Relaxed structures: Ba2Bi2O7

Biaxial strain was applied to Ba2Bi2O7 in the (010) plane. Positive strain is tensile. Indices refer to the conventional cell of the ordered crystal (C2/m). The atoms and the rest of the lattice relaxed, so that the only stress is the imposed one.

Ba2Bi2O7 (C2/m), -1.2% biaxial strain in the (010) plane, relaxed in r2SCAN (VASP):
{"group": "C2/m", "cell": {"a": 7.252, "b": 11.599, "c": 5.779, "beta": 103.37}, "sites": [["Ba", "4g", 0, 0.3088, 0], ["Bi", "4i", 0.2498, 0.5, 0.6132], ["O", "2c", 0, 0, 0.5], ["O", "4i", 0.0618, 0.5, 0.2903], ["O", "8j", 0.2227, 0.1497, 0.2144]]}

Ba2Bi2O7 (C2/m), -1.2% biaxial strain in the (010) plane, relaxed in PBEsol (VASP):
{"group": "C2/m", "cell": {"a": 7.185, "b": 11.499, "c": 5.789, "beta": 103.08}, "sites": [["Ba", "4g", 0, 0.3084, 0], ["Bi", "4i", 0.2479, 0.5, 0.6153], ["O", "2c", 0, 0, 0.5], ["O", "4i", 0.0599, 0.5, 0.2895], ["O", "8j", 0.2222, 0.1512, 0.2115]]}

Ba2Bi2O7 (C2/m), -2.4% biaxial strain in the (010) plane, relaxed in r2SCAN (VASP):
{"group": "C2/m", "cell": {"a": 7.164, "b": 11.771, "c": 5.709, "beta": 103.37}, "sites": [["Ba", "4g", 0, 0.3084, 0], ["Bi", "4i", 0.2489, 0.5, 0.6169], ["O", "2c", 0, 0, 0.5], ["O", "4i", 0.0602, 0.5, 0.2874], ["O", "8j", 0.221, 0.1493, 0.2154]]}

Ba2Bi2O7 (C2/m), -2.4% biaxial strain in the (010) plane, relaxed in PBEsol (VASP):
{"group": "C2/m", "cell": {"a": 7.098, "b": 11.67, "c": 5.718, "beta": 103.08}, "sites": [["Ba", "4g", 0, 0.308, 0], ["Bi", "4i", 0.2474, 0.5, 0.6192], ["O", "2c", 0, 0, 0.5], ["O", "4i", 0.0592, 0.5, 0.2867], ["O", "8j", 0.2203, 0.1507, 0.2121]]}

Ba2Bi2O7 (C2/m), -3.6% biaxial strain in the (010) plane, relaxed in r2SCAN (VASP):
{"group": "C2/m", "cell": {"a": 7.076, "b": 11.94, "c": 5.639, "beta": 103.37}, "sites": [["Ba", "4g", 0, 0.308, 0], ["Bi", "4i", 0.2483, 0.5, 0.6208], ["O", "2c", 0, 0, 0.5], ["O", "4i", 0.0594, 0.5, 0.2844], ["O", "8j", 0.2194, 0.1489, 0.2166]]}

Ba2Bi2O7 (C2/m), -3.6% biaxial strain in the (010) plane, relaxed in PBEsol (VASP):
{"group": "C2/m", "cell": {"a": 7.011, "b": 11.842, "c": 5.648, "beta": 103.08}, "sites": [["Ba", "4g", 0, 0.3076, 0], ["Bi", "4i", 0.247, 0.5, 0.6232], ["O", "2c", 0, 0, 0.5], ["O", "4i", 0.059, 0.5, 0.2836], ["O", "8j", 0.2186, 0.1502, 0.2129]]}

Ba2Bi2O7 (C2/m), -3.6% biaxial strain in the (010) plane, other dimensions held, relaxed in r2SCAN (VASP):
{"group": "C2/m", "cell": {"a": 7.076, "b": 11.428, "c": 5.639, "beta": 103.37}, "sites": [["Ba", "4g", 0, 0.3083, 0], ["Bi", "4i", 0.2476, 0.5, 0.6148], ["O", "2c", 0, 0, 0.5], ["O", "4i", 0.0581, 0.5, 0.2834], ["O", "8j", 0.2223, 0.1541, 0.2239]]}

Ba2Bi2O7 (C2/m), -3.6% biaxial strain in the (010) plane, other dimensions held, relaxed in PBEsol (VASP):
{"group": "C2/m", "cell": {"a": 7.011, "b": 11.326, "c": 5.648, "beta": 103.08}, "sites": [["Ba", "4g", 0, 0.3085, 0], ["Bi", "4i", 0.2465, 0.5, 0.617], ["O", "2c", 0, 0, 0.5], ["O", "4i", 0.058, 0.5, 0.2827], ["O", "8j", 0.2212, 0.1556, 0.2205]]}
